Trigonal MgZnW2O6 from first principles

MgZnW2O6 was modelled from MgZnSn2O6 (R3; itself made from MgSiO3 by substitution) by replacing Sn by W.

The geometry is from PBEsol (our DFT code, 420 eV cutoff) under symmetry constraints. Values from the machine-learned potential PET-OMAD-S follow a separate relaxation.

Computing times, on virtual CPUs of a shared Intel Xeon (Granite Rapids) server
Method | k-points | One run
PBEsol (our DFT code) | 8×8×8 | 2.8 min on 1 CPU
r2SCAN (our DFT code) | 8×8×8 | 71 s on 1 CPU
HSE06 (our DFT code) | 4×4×4 | 2.1 min on 2 CPUs
PET-OMAD-S | n/a | under 1 s on 1 CPU
One run is the wall time to compute the 10-atom cell from scratch, at fixed geometry with those k-points, plus any analysis of its bands, orbitals and charges, which differs between methods.

The density of states is a broadened average over interpolated bands, and can be 20% or more from the value at the Fermi level itself.

The crystal is trigonal (R3). Its primitive cell in extended XYZ format, in Å:
10
Lattice="2.4369 1.4069 5.1249 -2.4369 1.4069 5.1249 0 -2.8138 5.1249" pbc="T T T"
O 1.668 -0.062 6.434
O -0.78 1.475 6.434
O -0.887 -1.413 6.434
O -1.7 0.059 8.963
O 0.901 1.442 8.963
O 0.799 -1.502 8.963
Mg 0 0 5.352
Zn 0 0 9.963
W 0 0 2.462
W 0 0 12.905

At 0 K, PBEsol finds it unstable, with imaginary vibration at the zone centre (down to 225i cm⁻¹).

Method | Formation energy (eV/atom) | Volume per atom (Å³) | Density of states at E_F (states/eV per atom) | Highest phonon at Γ (cm⁻¹)
PBEsol | −1.900 | 10.54 | 0.50 | 707
PET-OMAD-S | n/a | 10.53 | n/a | 734

It has no band gap in PBEsol, and the states at the Fermi level are mainly W d and O p. Local-orbital BLYP in the program SIESTA disagrees on the volume per atom, giving 11.37 Å³.